Crystal record: AsSI (P-1)

AsSI was derived from AsSBr (P-1) by replacing Br by I.

rVV10: plane-wave DFT (our DFT code), gave the structure
HSE06+D3(BJ): hybrid DFT (VASP), at the rVV10 geometry
MN15: hybrid DFT (VASP), at the rVV10 geometry

Computing times, on virtual CPUs of a shared AMD EPYC server
Method | k-points | One run
rVV10 (our DFT code) | 7×4×4 | 41 s on 1 CPU
MN15 (VASP) | 4×2×2 | not given
HSE06+D3(BJ) (VASP) | 4×2×2 | not given
One run is the wall time to compute the 6-atom cell from scratch, at fixed geometry with those k-points, plus any analysis of its bands, orbitals and charges, which differs between methods.

The MN15 k-mesh misses a band edge, which was reached by a step of 0.41 eV along the rVV10 bands. Spin-orbit coupling is left out of the properties listed below, though the crystal holds I. The formation energy's elemental references include the I2 molecule and the S8 molecule. MN15 is a global hybrid meta-GGA of the Minnesota family, with many parameters that were fitted to molecules. MN15 typically makes a semiconductor's gap 1.1 eV too wide.

The crystal is triclinic (P-1). Its primitive cell in extended XYZ format, in Å:
6
Lattice="4.0063 -0.0899 0.0542 0.5087 6.7183 -0.1501 1.9911 1.9407 6.5814" pbc="T T T"
S 2.172 4.85 1.894
S 4.334 3.719 4.592
As 2.015 2.853 3.149
As 4.491 5.716 3.336
I 2.211 7.064 5.186
I 4.296 1.505 1.299

As has 3 I at 2.86 to 3.34 and 2 S at 2.36 to 2.38 Å.

Property | Method and value
Band gap (eV) | rVV10 gives 1.36, HSE06+D3(BJ) gives 1.95, MN15 gives 3.34
Formation energy (eV/atom) | rVV10 gives −0.414
Volume per atom (Å³) | rVV10 gives 29.66
Bulk modulus (GPa) | rVV10 gives 16
Harmonic-mean electron mass (m_e) | rVV10 gives 0.485
Harmonic-mean hole mass (m_e) | rVV10 gives 0.79
Shear modulus (GPa) | rVV10 gives 6

In rVV10 the gap is indirect; the valence edge is mainly I p and S p; the conduction edge is mainly As p and I p. VdW-DF2 in the program VASP has no result, as it relaxes the parent to another structure. r2SCAN+D3(BJ) in our DFT code has no result, as it relaxes the parent to another structure. The cohesive energies that follow leave out zero-point motion and spin-orbit coupling. Auxiliary-field quantum Monte Carlo (AFQMC, in our DFT code with VASP) gives a cohesive energy of 2.64 ± 0.08 eV/atom at the rVV10 geometry, while PBEsol gives 2.96, r2SCAN gives 2.52, Hartree-Fock gives 0.56 and the RPA on Hartree-Fock's orbitals gives 2.06.

At 0 K, rVV10 finds no imaginary vibration at the zone centre.